Crystal record: CoNi2Te2 (Ibam)

The starting structure is a calculated one from the Alexandria database (agm002144570).

We optimised the atoms and lattice with plane-wave r2SCAN in our DFT code, keeping the symmetry. We then ran the hybrid HSE06 (our DFT code) on the result. For comparison we relaxed it with PBEsol (our DFT code) and the machine-learned potential MACE-MPA-0.

Computing times, on virtual CPUs of a shared AMD EPYC server
Method | k-points | One run
r2SCAN (our DFT code) | 9×9×9 | 96 s on 2 CPUs
r2SCAN (VASP) | 9×9×9 | not given
PBEsol (our DFT code) | 9×9×9 | 1.9 min on 1 CPU
r2SCAN+rVV10 (our DFT code) | 9×9×9 | 62 s on 2 CPUs
HSE06 (our DFT code) | 9×9×9 | 2.1 min on 16 CPUs
HISS (our DFT code) | 9×9×9 | 2 min on 16 CPUs
MACE-MPA-0 | n/a | under 1 s on 1 CPU
PBEsol+DMFT (w2dynamics) | 8×8×8 | not given
One run is the wall time to compute the 10-atom cell from scratch, at fixed geometry with those k-points, plus any analysis of its bands, orbitals and charges, which differs between methods. DMFT's k-points and times are for primitive cells, which can have fewer atoms, and one run covers its bands and all the iterations of its loop.

The properties listed below are for a state with no moment on Co or Ni. HSE06 tends to make a metal's bands too wide and its moments too large, so a GGA is often nearer to measurement. The density of states is a broadened average over interpolated bands, and can be 20% or more from the value at the Fermi level itself.

Method | Formation energy (eV/atom) | Volume per atom (Å³) | Density of states at E_F (states/eV per atom) | Highest phonon at Γ (cm⁻¹)
r2SCAN | −0.022 | 16.19 | 0.51 | n/a
HSE06 | n/a | n/a | 0.34 | n/a
PBEsol | −0.141 | 15.69 | 0.54 | 324
MACE-MPA-0 | −0.094 | 16.31 | n/a | 286

It has no band gap in r2SCAN, and the states at the Fermi level are mainly Ni d and Co d. It has none in HSE06 or HISS either. Dynamical mean-field theory (PBEsol+DMFT in w2dynamics; U = 7.3 eV and J = 0.88 eV on Co d; U = 8.5 eV and J = 0.93 eV on Ni d; a static U of 2 eV on Te p) describes the paramagnet at 600 K. Such results depend on U and J, and some true Mott insulators stay metals. The paramagnet is a Fermi liquid. It has a mass enhancement of 1.5 and no large unscreened d moment.

At 0 K, PBEsol finds almost no stiffness against one strain.

The crystal is orthorhombic (Ibam). Its primitive cell in JSON:
{"lattice_angstrom": [[-2.9948, 5.2197, 2.5892], [2.9948, -5.2197, 2.5892], [2.9948, 5.2197, -2.5892]], "species": ["Co", "Co", "Ni", "Ni", "Ni", "Ni", "Te", "Te", "Te", "Te"], "fractional": [[0.75, 0.75, 0.0], [0.25, 0.25, 0.0], [0.8935, 0.6531, 0.5466], [0.1065, 0.3469, 0.4534], [0.6065, 0.1531, 0.7596], [0.3935, 0.8469, 0.2404], [0.6432, 0.7436, 0.3868], [0.3568, 0.2564, 0.6132], [0.8568, 0.2436, 0.1005], [0.1432, 0.7564, 0.8995]]}